Relaxed structures: BaAl2O4

The amount of As in BaAl2O4 was varied, by putting it in place of one O atom (5-fold site) in cells of 56 and 14 atoms. In each cell the atoms and the lattice relaxed.

BaAl2O4 (P6322), relaxed in r2SCAN0:
{"group": "P6_322", "cell": {"a": 5.179, "c": 8.849}, "sites": [["Al", "4f", "1/3", "2/3", 0.0542], ["Ba", "2b", 0, 0, 0.25], ["O", "2c", "1/3", "2/3", 0.25], ["O", "6g", 0, 0.3547, 0.5]]}

As substituting for O (5-fold site) in BaAl2O4 (P6322), 3.12% As, spin-polarized, relaxed in HSE06:
56
Lattice="-2.5592 -4.4326 -8.8179 2.7442 4.753 -9.0345 10.4539 0.0882 -0.1083" pbc="T T T"
Ba 5.237 0.413 -15.686
Ba 0.039 -0.133 -15.443
Al 2.706 -1.241 -14.039
Al 7.829 -1.222 -13.922
O 9.469 1.885 -13.718
O 4.295 -1.521 -13.393
O 9.5 -1.358 -13.397
O 1.918 0.162 -13.36
O 7.056 0.282 -13.447
O 4.278 2.006 -13.205
Al 7.877 1.785 -13.011
Al 2.676 1.576 -12.647
O 11.911 2.93 -12.564
O 0.772 -2.685 -11.362
Ba 10.566 0.292 -11.277
O 8.098 1.717 -11.277
O 5.406 -2.853 -11.168
Ba 5.396 0.189 -11.249
O 2.944 1.077 -10.974
O 8.954 -2.192 -9.989
Al 0.206 -2.703 -9.689
Al 7.929 1.874 -9.543
Al 5.364 -2.759 -9.41
Al 2.725 1.66 -9.348
O 6.215 1.971 -9.197
O 11.462 2.04 -9.156
O 3.598 3.162 -9.065
O 8.82 3.336 -9.106
O 6.349 -1.36 -8.965
O 1.052 -1.339 -8.977
O 3.697 -2.556 -8.943
O 6.014 -4.269 -8.815
Al 8.097 -1.215 -8.822
O 8.638 0.445 -8.836
Al 5.3 3.381 -8.685
Al 10.508 3.419 -8.631
Al 2.66 -1.321 -8.297
O 3.255 0.339 -8.314
Ba 0.367 0.435 -6.893
O 10.504 3.283 -6.868
O 5.486 3.49 -6.941
As 9.104 -2.033 -6.759
Ba 5.368 0.124 -6.759
O 2.513 -1.661 -6.578
O 4.126 1.847 -5.204
Al 2.514 -1.445 -4.834
Al 7.893 -1.57 -4.697
O 9.496 1.761 -4.703
O 7.144 0.016 -4.554
O 1.853 0.138 -4.454
O 4.192 -1.533 -4.322
Al 2.716 1.646 -4.17
Al 7.863 1.569 -4.108
Ba 10.449 0.146 -2.35
Ba 5.326 0.067 -2.27
O 3.194 0.127 -0.313

As substituting for O (5-fold site) in BaAl2O4 (P6322), 3.12% As, spin-polarized, relaxed in PBEsol:
56
Lattice="-2.5541 -4.4239 -8.768 2.7318 4.7317 -8.9753 10.4042 0.0968 -0.1037" pbc="T T T"
Ba 5.184 0.419 -15.588
Ba 0.015 -0.138 -15.376
Al 2.676 -1.249 -13.967
Al 7.782 -1.203 -13.822
O 9.414 1.879 -13.725
O 6.978 0.299 -13.369
O 4.285 -1.478 -13.326
O 9.461 -1.311 -13.3
O 1.857 0.156 -13.311
O 4.272 1.968 -13.102
Al 7.851 1.783 -12.935
Al 2.647 1.555 -12.581
O 11.83 2.921 -12.449
O 0.814 -2.628 -11.283
Ba 5.362 0.169 -11.184
O 8.138 1.663 -11.204
O 5.358 -2.836 -11.1
Ba 0.124 0.186 -11.1
O 2.906 0.996 -10.917
O 8.895 -2.163 -9.958
Al 0.201 -2.683 -9.619
Al 7.891 1.852 -9.473
Al 5.326 -2.753 -9.335
Al 2.699 1.644 -9.306
O 6.155 1.927 -9.198
O 11.375 2.004 -9.107
O 3.554 3.173 -9.061
O 8.74 3.35 -9.038
O 3.645 -2.585 -8.874
O 6.307 -1.354 -8.862
O 1.017 -1.299 -8.889
O 6.008 -4.267 -8.772
Al 8.068 -1.229 -8.722
O 8.59 0.45 -8.683
Al 5.266 3.357 -8.669
Al 10.443 3.405 -8.586
Al 2.643 -1.306 -8.233
O 3.263 0.35 -8.247
O 5.456 3.455 -6.924
Ba 0.35 0.442 -6.824
O 10.451 3.277 -6.82
Ba 5.349 0.119 -6.716
As -1.219 -2.192 -6.612
O 2.513 -1.642 -6.508
O 4.106 1.81 -5.186
Al 2.504 -1.428 -4.763
Al 7.876 -1.562 -4.71
O 9.476 1.741 -4.66
O 7.103 0.026 -4.57
O 1.807 0.147 -4.371
O 4.186 -1.483 -4.234
Al 7.824 1.574 -4.097
Al 2.704 1.651 -4.126
Ba 10.375 0.166 -2.332
Ba 5.312 0.082 -2.248
O 3.209 0.127 -0.33

As substituting for O (5-fold site) in BaAl2O4 (P6322), 3.12% As, spin-polarized, relaxed in r2SCAN:
56
Lattice="-2.5612 -4.4361 -8.827 2.7346 4.7365 -9.0301 10.4489 0.0824 -0.1016" pbc="T T T"
Ba 5.227 0.392 -15.686
Ba 0.032 -0.156 -15.468
Al 2.693 -1.262 -14.047
Al 7.813 -1.235 -13.921
O 9.455 1.856 -13.719
O 4.29 -1.535 -13.412
O 9.485 -1.375 -13.401
O 1.905 0.142 -13.37
O 7.035 0.265 -13.442
O 4.27 1.984 -13.197
Al 7.862 1.766 -13.01
Al 2.664 1.55 -12.647
O 11.888 2.895 -12.549
O 0.774 -2.674 -11.367
Ba 10.544 0.279 -11.273
O 8.079 1.703 -11.273
O 5.386 -2.858 -11.171
Ba 5.386 0.162 -11.235
O 2.92 1.044 -10.975
O 8.951 -2.193 -9.996
Al 0.208 -2.705 -9.695
Al 7.915 1.859 -9.536
Al 5.358 -2.771 -9.41
Al 2.713 1.645 -9.353
O 6.201 1.944 -9.185
O 11.447 2.023 -9.145
O 3.588 3.15 -9.085
O 8.802 3.325 -9.103
O 6.345 -1.372 -8.967
O 1.048 -1.343 -8.972
O 3.692 -2.571 -8.93
O 6.018 -4.279 -8.824
Al 8.094 -1.23 -8.818
O 8.634 0.434 -8.826
Al 5.288 3.36 -8.688
Al 10.49 3.402 -8.625
Al 2.658 -1.324 -8.295
O 3.259 0.334 -8.317
Ba 0.369 0.428 -6.874
O 10.473 3.278 -6.859
O 5.459 3.47 -6.943
As 9.102 -2.046 -6.758
Ba 5.377 0.105 -6.758
O 2.504 -1.649 -6.573
O 4.12 1.824 -5.198
Al 2.513 -1.446 -4.828
Al 7.891 -1.581 -4.698
O 9.494 1.741 -4.692
O 7.14 0.005 -4.549
O 1.845 0.131 -4.431
O 4.197 -1.529 -4.33
Al 2.711 1.641 -4.162
Al 7.858 1.558 -4.105
Ba 5.332 0.068 -2.28
Ba 10.453 0.131 -2.344
O 3.196 0.124 -0.318

As substituting for O (5-fold site) in BaAl2O4 (P6322), 3.12% As, spin-polarized, relaxed in r2SCAN0:
56
Lattice="-2.5481 -4.4134 -8.7886 2.722 4.7147 -8.9925 10.402 0.0798 -0.102" pbc="T T T"
Ba 5.206 0.39 -15.62
Ba 0.037 -0.158 -15.398
Al 2.683 -1.255 -13.985
Al 7.779 -1.232 -13.864
O 9.412 1.846 -13.646
O 4.27 -1.535 -13.355
O 7.009 0.261 -13.384
O 9.441 -1.376 -13.346
O 1.903 0.14 -13.308
O 4.249 1.976 -13.148
Al 7.824 1.756 -12.954
Al 2.655 1.544 -12.593
O 11.837 2.877 -12.501
O 0.764 -2.67 -11.319
Ba 5.364 0.163 -11.189
Ba 10.497 0.278 -11.226
O 8.029 1.702 -11.226
O 5.362 -2.843 -11.124
O 2.913 1.052 -10.928
O 8.915 -2.183 -9.951
Al 0.209 -2.692 -9.654
Al 7.879 1.853 -9.497
Al 5.337 -2.756 -9.373
Al 2.703 1.64 -9.314
O 6.179 1.941 -9.138
O 11.401 2.019 -9.105
O 8.768 3.306 -9.067
O 3.576 3.134 -9.04
O 3.683 -2.551 -8.892
O 6.321 -1.366 -8.936
O 1.049 -1.339 -8.94
O 5.988 -4.256 -8.786
Al 8.059 -1.219 -8.791
O 8.596 0.432 -8.805
Al 5.266 3.347 -8.645
Al 10.445 3.386 -8.588
Al 2.647 -1.317 -8.262
O 3.241 0.332 -8.286
O 5.431 3.454 -6.91
Ba 0.374 0.426 -6.849
O 10.426 3.26 -6.831
As 9.048 -2.029 -6.729
Ba 5.352 0.105 -6.729
O 2.491 -1.638 -6.549
O 4.1 1.819 -5.173
Al 2.501 -1.442 -4.814
Al 7.852 -1.577 -4.668
O 9.447 1.734 -4.673
O 7.11 0 -4.523
O 1.841 0.128 -4.419
O 4.175 -1.529 -4.321
Al 7.822 1.548 -4.086
Al 2.698 1.631 -4.145
Ba 5.307 0.065 -2.27
Ba 10.408 0.128 -2.335
O 3.18 0.124 -0.311

As substituting for O (5-fold site) in BaAl2O4 (P6322), 12.5% As, spin-polarized, relaxed in HSE06:
14
Lattice="5.3323 -0.0031 0.0892 -2.6695 4.6622 0.2286 0.1654 0.5859 9.8278" pbc="T T T"
O 0.962 1.635 0.216
Al -0.123 2.998 0.336
Ba 2.416 4.377 2.044
As -0.356 2.752 2.837
O 2.019 3.432 5.071
Al 0.283 3.622 5.096
O 2.492 0.539 5.375
Al 2.902 2.141 5.875
O -0.721 2.502 5.987
Ba -2.331 5.007 7.306
O 2.284 2.221 7.535
Al 2.682 2.046 9.217
O 3.747 3.388 9.675
O 0.761 5.131 9.765

As substituting for O (5-fold site) in BaAl2O4 (P6322), 12.5% As, spin-polarized, relaxed in PBEsol:
14
Lattice="5.3138 0.0019 0.1092 -2.6552 4.6369 0.2479 0.2049 0.6554 9.6499" pbc="T T T"
O 0.966 1.558 0.282
Al -0.106 2.953 0.357
Ba 2.418 4.302 2.114
As -0.361 2.697 2.827
O 2.061 3.524 4.922
Al 0.306 3.674 5.012
O 2.484 0.621 5.257
Al 2.919 2.22 5.763
O -0.689 2.567 5.947
Ba -2.293 5.045 7.233
O 2.242 2.316 7.407
Al 2.721 2.083 9.072
O 3.776 3.441 9.526
O 0.857 5.143 9.574

As substituting for O (5-fold site) in BaAl2O4 (P6322), 12.5% As, spin-polarized, relaxed in r2SCAN:
14
Lattice="5.3294 0.004 0.0888 -2.662 4.6537 0.2415 0.1666 0.6166 9.754" pbc="T T T"
O 0.962 1.581 0.22
Al -0.109 2.96 0.339
Ba 2.428 4.343 2.095
As -0.34 2.735 2.834
O 2.027 3.489 5.005
Al 0.283 3.666 5.061
O 2.494 0.6 5.308
Al 2.902 2.196 5.824
O -0.723 2.566 5.977
Ba -2.341 5.042 7.307
O 2.266 2.27 7.476
Al 2.688 2.049 9.149
O 3.75 3.386 9.622
O 0.782 5.118 9.663

As substituting for O (5-fold site) in BaAl2O4 (P6322), 12.5% As, spin-polarized, relaxed in r2SCAN0:
14
Lattice="5.3073 0.004 0.088 -2.651 4.6341 0.2379 0.1647 0.6066 9.7395" pbc="T T T"
O 0.954 1.583 0.206
Al -0.114 2.949 0.331
Ba 2.412 4.33 2.066
As -0.343 2.731 2.828
O 2.017 3.46 5.011
Al 0.287 3.645 5.06
O 2.493 0.588 5.311
Al 2.894 2.179 5.82
O -0.718 2.549 5.961
Ba -2.326 5.012 7.284
O 2.269 2.251 7.466
Al 2.671 2.037 9.132
O 3.73 3.362 9.61
O 0.762 5.093 9.653
